Relaxed structures: RuB2

A uniaxial stress strained RuB2 along [001]. Positive strain is tensile. The atoms and the rest of the lattice relaxed, so that the only stress is the imposed one.

RuB2 (Pmmn), relaxed in optB88-vdW (CP2K):
{"group": "Pmmn", "origin": 2, "cell": {"a": 2.883, "b": 4.672, "c": 4.073}, "sites": [["B", "4e", 0.25, 0.0559, 0.6366], ["Ru", "2a", 0.25, 0.25, 0.1524]]}

RuB2 (Pmmn), -1% uniaxial strain along [001], relaxed in r2SCAN (our DFT code):
{"group": "Pmmn", "origin": 2, "cell": {"a": 2.877, "b": 4.651, "c": 3.996}, "sites": [["B", "4e", 0.25, 0.0528, 0.6373], ["Ru", "2a", 0.25, 0.25, 0.1519]]}

RuB2 (Pmmn), -1% uniaxial strain along [001], relaxed in PBEsol (our DFT code):
{"group": "Pmmn", "origin": 2, "cell": {"a": 2.858, "b": 4.634, "c": 3.982}, "sites": [["B", "4e", 0.25, 0.0527, 0.6373], ["Ru", "2a", 0.25, 0.25, 0.15]]}

RuB2 (Pmmn), +1% uniaxial strain along [001], relaxed in r2SCAN (our DFT code):
{"group": "Pmmn", "origin": 2, "cell": {"a": 2.866, "b": 4.631, "c": 4.077}, "sites": [["B", "4e", 0.25, 0.0542, 0.6374], ["Ru", "2a", 0.25, 0.25, 0.1544]]}

RuB2 (Pmmn), +1% uniaxial strain along [001], relaxed in PBEsol (our DFT code):
{"group": "Pmmn", "origin": 2, "cell": {"a": 2.847, "b": 4.613, "c": 4.062}, "sites": [["B", "4e", 0.25, 0.054, 0.6374], ["Ru", "2a", 0.25, 0.25, 0.1522]]}

RuB2 (Pmmn), +2% uniaxial strain along [001], relaxed in r2SCAN (our DFT code):
{"group": "Pmmn", "origin": 2, "cell": {"a": 2.861, "b": 4.623, "c": 4.117}, "sites": [["B", "4e", 0.25, 0.0548, 0.6375], ["Ru", "2a", 0.25, 0.25, 0.1558]]}

RuB2 (Pmmn), +2% uniaxial strain along [001], relaxed in PBEsol (our DFT code):
{"group": "Pmmn", "origin": 2, "cell": {"a": 2.842, "b": 4.605, "c": 4.102}, "sites": [["B", "4e", 0.25, 0.0545, 0.6374], ["Ru", "2a", 0.25, 0.25, 0.1534]]}

RuB2 (Pmmn), +2% uniaxial strain along [001], relaxed in optB88-vdW (CP2K):
{"group": "Pmmn", "origin": 2, "cell": {"a": 2.873, "b": 4.652, "c": 4.154}, "sites": [["B", "4e", 0.25, 0.0573, 0.6369], ["Ru", "2a", 0.25, 0.25, 0.1551]]}

RuB2 (Pmmn), +2% uniaxial strain along [001], other dimensions held, relaxed in r2SCAN (our DFT code):
{"group": "Pmmn", "origin": 2, "cell": {"a": 2.871, "b": 4.641, "c": 4.117}, "sites": [["B", "4e", 0.25, 0.0546, 0.6376], ["Ru", "2a", 0.25, 0.25, 0.1562]]}

RuB2 (Pmmn), +2% uniaxial strain along [001], other dimensions held, relaxed in PBEsol (our DFT code):
{"group": "Pmmn", "origin": 2, "cell": {"a": 2.852, "b": 4.624, "c": 4.102}, "sites": [["B", "4e", 0.25, 0.0543, 0.6375], ["Ru", "2a", 0.25, 0.25, 0.1538]]}
